Computed properties of Sc2AlInN4 (C2)

Sc2AlInN4 was derived from ScInN2 (Pmmn; itself made from ScN by substitution) by replacing 50% of the In by Ga in an ordered pattern, then replacing Ga by Al, then rearranging the Sc and In atoms into a pattern of space group C2.

PBEsol: plane-wave DFT (VASP), gave the structure
PET-OMat-S: machine-learned potential, relaxed for itself

Computing times, on virtual CPUs of a shared server
Method | k-points | One run
PBEsol (VASP) | 5×5×5 | 3.6 min on 2 CPUs
PET-OMat-S | n/a | 1 s on 1 CPU
One run is the wall time to compute the 16-atom cell from scratch, at fixed geometry with those k-points, plus any analysis of its bands, orbitals and charges, which differs between methods.

Property | Method and value
Band gap (eV) | PBEsol gives 1.54
Formation energy (eV/atom) | PBEsol gives −1.245, PET-OMat-S gives −1.127
Volume per atom (Å³) | PBEsol gives 10.90, PET-OMat-S gives 11.20
Harmonic-mean hole mass (m_e) | PBEsol gives 0.45

In PBEsol the gap is direct in this ordered cell; the valence edge is mainly N p; the conduction edge is mainly Sc d.

At 0 K, PET-OMat-S finds it unstable, with imaginary vibration at the zone centre (down to 128i cm⁻¹).

{"space_group": "C2 (No. 5)", "abc_angstrom": [6.218, 12.559, 5.429], "angles": [90, 124.65, 90], "sites": [["N", "4c", 0.2527, 0.1983, 0.5167], ["N", "4c", 0.2469, 0.8317, 0.0008], ["N", "4c", 0.2533, 0.4424, 0.4947], ["N", "4c", 0.2542, 0.5573, 0.0075], ["Sc", "2a", 0, 0.6959, 0], ["In", "2a", 0, 0.1966, 0], ["Sc", "2b", 0, 0.3244, 0.5], ["Sc", "2b", 0, 0.8238, 0.5], ["Al", "2a", 0, 0.9437, 0], ["Al", "2a", 0, 0.443, 0], ["Sc", "2b", 0, 0.0668, 0.5], ["In", "2b", 0, 0.5669, 0.5]]}

Sc has 6 N at 2.13 to 2.34 Å; Al has 6 N at 2.08 to 2.26 Å; In has 6 N at 2.23 to 2.34 Å.